Nb5AlN6 (P-6m2)

Nb5AlN6 was derived from Nb5MoN6 (P-6m2; itself made from NbN by substitution) by replacing Mo by Al.

Structure relaxed by LDA in the program VASP. Relaxed separately: the machine-learned potential PET-OMat-S.

Computing times, on virtual CPUs of a shared server
Method | k-points | One run
LDA (VASP) | 12×12×2 | 1.8 min on 2 CPUs
PET-OMat-S | n/a | under 1 s on 1 CPU
One run is the wall time to compute the 12-atom cell from scratch, at fixed geometry with those k-points, plus any analysis of its bands, orbitals and charges, which differs between methods.

A machine-learned potential finds that this structure, once disturbed, distorts and gains at least 76 meV per atom. The density of states is a broadened average over interpolated bands, and can be 20% or more from the value at the Fermi level itself.

data_Nb5AlN6
_symmetry_space_group_name_H-M 'P-6m2'
_symmetry_Int_Tables_number 187
_cell_length_a 2.927
_cell_length_b 2.927
_cell_length_c 16.206
_cell_angle_alpha 90
_cell_angle_beta 90
_cell_angle_gamma 120
loop_
_atom_site_label
_atom_site_fract_x
_atom_site_fract_y
_atom_site_fract_z
N1 0 0 0.0755
N2 0 0 0.2455
N3 0 0 0.4153
Nb1 0.3333 0.6667 0.1609
Nb2 0.6667 0.3333 0.3306
Nb3 0.3333 0.6667 0.5
Al1 0.6667 0.3333 0

At 0 K, PET-OMat-S finds it unstable, with imaginary vibration at the zone centre (down to 59i cm⁻¹).

Formation energy (eV/atom): LDA gives −1.493, PET-OMat-S gives −1.028
Volume per atom (Å³): LDA gives 10.02, PET-OMat-S gives 10.63
Density of states within 0.4 eV of E_F (states/eV per atom): LDA gives 0.15

It has no band gap in LDA, and the states at the Fermi level are mainly Nb d.